Relaxed structures: TaW2

In TaW2, a fraction x of the Ta atoms was replaced by Zr. Every composition used one cell of 12 atoms with 4 of these sites, and the atoms and the lattice relaxed.

TaW2 (P63/mmc), relaxed in vdW-DF-cx (VASP):
{"group": "P6_3/mmc", "cell": {"a": 5.258, "c": 8.555}, "sites": [["Ta", "4f", "1/3", "2/3", 0.0566], ["W", "2a", 0, 0, 0], ["W", "6h", 0.1706, 0.3413, 0.75]]}

TaW2 (P63/mmc), relaxed in r2SCAN-L (VASP):
{"group": "P6_3/mmc", "cell": {"a": 5.301, "c": 8.63}, "sites": [["Ta", "4f", "1/3", "2/3", 0.0575], ["W", "2a", 0, 0, 0], ["W", "6h", 0.1705, 0.3409, 0.75]]}

TaW2 (P63/mmc), relaxed in r2SCAN+SOC (our DFT code):
{"group": "P6_3/mmc", "cell": {"a": 5.282, "c": 8.597}, "sites": [["Ta", "4f", "1/3", "2/3", 0.0581], ["W", "2a", 0, 0, 0], ["W", "6h", 0.1703, 0.3406, 0.75]]}

TaW2 (P63/mmc), relaxed in HISS (our DFT code):
{"group": "P6_3/mmc", "cell": {"a": 5.268, "c": 8.576}, "sites": [["Ta", "4f", "1/3", "2/3", 0.0573], ["W", "2a", 0, 0, 0], ["W", "6h", 0.1703, 0.3406, 0.75]]}

ZrTa3W8 (P3m1), relaxed in PBEsol (our DFT code):
{"group": "P3m1", "cell": {"a": 5.291, "c": 8.583}, "sites": [["Ta", "1b", "1/3", "2/3", 0.4441], ["Ta", "1c", "2/3", "1/3", 0.5575], ["Ta", "1c", "2/3", "1/3", 0.9402], ["W", "1a", 0, 0, 0.5009], ["W", "1a", 0, 0, 0.9987], ["W", "3d", 0.1701, 0.3403, 0.7477], ["W", "3d", 0.3401, 0.17, 0.252], ["Zr", "1b", "1/3", "2/3", 0.0593]]}

ZrTa3W8 (P3m1), relaxed in HISS (our DFT code):
{"group": "P3m1", "cell": {"a": 5.296, "c": 8.632}, "sites": [["Ta", "1b", "1/3", "2/3", 0.4425], ["Ta", "1c", "2/3", "1/3", 0.5587], ["Ta", "1c", "2/3", "1/3", 0.9392], ["W", "1a", 0, 0, 0.5009], ["W", "1a", 0, 0, 0.9987], ["W", "3d", 0.1701, 0.3401, 0.7477], ["W", "3d", 0.3397, 0.1699, 0.2522], ["Zr", "1b", "1/3", "2/3", 0.0602]]}

ZrTaW4 (P63mc), relaxed in PBEsol (our DFT code):
{"group": "P6_3mc", "cell": {"a": 5.325, "c": 8.608}, "sites": [["Ta", "2b", "1/3", "2/3", 0.4415], ["W", "2a", 0, 0, 0.4998], ["W", "6c", 0.1697, 0.3393, 0.7497], ["Zr", "2b", "1/3", "2/3", 0.0598]]}

ZrTaW4 (P63mc), relaxed in vdW-DF-cx (VASP):
{"group": "P6_3mc", "cell": {"a": 5.325, "c": 8.609}, "sites": [["Ta", "2b", "1/3", "2/3", 0.4411], ["W", "2a", 0, 0, 0.4998], ["W", "6c", 0.1698, 0.3397, 0.7497], ["Zr", "2b", "1/3", "2/3", 0.06]]}

ZrTaW4 (P63mc), relaxed in r2SCAN-L (VASP):
{"group": "P6_3mc", "cell": {"a": 5.366, "c": 8.703}, "sites": [["Ta", "2b", "1/3", "2/3", 0.4405], ["W", "2a", 0, 0, 0.4998], ["W", "6c", 0.1697, 0.3394, 0.7498], ["Zr", "2b", "1/3", "2/3", 0.0603]]}

ZrTaW4 (P63mc), relaxed in r2SCAN+SOC (our DFT code):
{"group": "P6_3mc", "cell": {"a": 5.35, "c": 8.675}, "sites": [["Ta", "2b", "1/3", "2/3", 0.4409], ["W", "2a", 0, 0, 0.4998], ["W", "6c", 0.1696, 0.3392, 0.7498], ["Zr", "2b", "1/3", "2/3", 0.06]]}

ZrTaW4 (P63mc), relaxed in HISS (our DFT code):
{"group": "P6_3mc", "cell": {"a": 5.326, "c": 8.685}, "sites": [["Ta", "2b", "1/3", "2/3", 0.4403], ["W", "2a", 0, 0, 0.4998], ["W", "6c", 0.1695, 0.3389, 0.7498], ["Zr", "2b", "1/3", "2/3", 0.0605]]}

ZrTaW4 (P63mc), relaxed in HSE06 (our DFT code):
{"group": "P6_3mc", "cell": {"a": 5.334, "c": 8.695}, "sites": [["Ta", "2b", "1/3", "2/3", 0.4402], ["W", "2a", 0, 0, 0.4998], ["W", "6c", 0.1695, 0.339, 0.7499], ["Zr", "2b", "1/3", "2/3", 0.0604]]}

Zr3TaW8 (P3m1), relaxed in PBEsol (our DFT code):
{"group": "P3m1", "cell": {"a": 5.357, "c": 8.637}, "sites": [["Ta", "1b", "1/3", "2/3", 0.0583], ["W", "1a", 0, 0, 0.0006], ["W", "1a", 0, 0, 0.4997], ["W", "3d", 0.1695, 0.339, 0.7528], ["W", "3d", 0.3386, 0.1693, 0.2477], ["Zr", "1b", "1/3", "2/3", 0.4384], ["Zr", "1c", "2/3", "1/3", 0.5594], ["Zr", "1c", "2/3", "1/3", 0.9419]]}

Zr3TaW8 (P3m1), relaxed in HISS (our DFT code):
{"group": "P3m1", "cell": {"a": 5.36, "c": 8.722}, "sites": [["Ta", "1b", "1/3", "2/3", 0.0594], ["W", "1a", 0, 0, 0.0005], ["W", "1a", 0, 0, 0.4996], ["W", "3d", 0.1694, 0.3387, 0.7528], ["W", "3d", 0.3387, 0.1693, 0.2477], ["Zr", "1b", "1/3", "2/3", 0.4377], ["Zr", "1c", "2/3", "1/3", 0.5602], ["Zr", "1c", "2/3", "1/3", 0.941]]}

ZrW2 (P63/mmc), relaxed in r2SCAN (our DFT code):
{"group": "P6_3/mmc", "cell": {"a": 5.429, "c": 8.713}, "sites": [["W", "2a", 0, 0, 0], ["W", "6h", 0.1693, 0.3387, 0.75], ["Zr", "4f", "1/3", "2/3", 0.0601]]}

ZrW2 (P63/mmc), relaxed in PBEsol (our DFT code):
{"group": "P6_3/mmc", "cell": {"a": 5.395, "c": 8.646}, "sites": [["W", "2a", 0, 0, 0], ["W", "6h", 0.1694, 0.3388, 0.75], ["Zr", "4f", "1/3", "2/3", 0.06]]}

ZrW2 (P63/mmc), relaxed in r2SCAN+SOC (our DFT code):
{"group": "P6_3/mmc", "cell": {"a": 5.428, "c": 8.715}, "sites": [["W", "2a", 0, 0, 0], ["W", "6h", 0.1693, 0.3386, 0.75], ["Zr", "4f", "1/3", "2/3", 0.0601]]}

ZrW2 (P63/mmc), relaxed in HISS (our DFT code):
{"group": "P6_3/mmc", "cell": {"a": 5.408, "c": 8.714}, "sites": [["W", "2a", 0, 0, 0], ["W", "6h", 0.1694, 0.3387, 0.75], ["Zr", "4f", "1/3", "2/3", 0.0605]]}
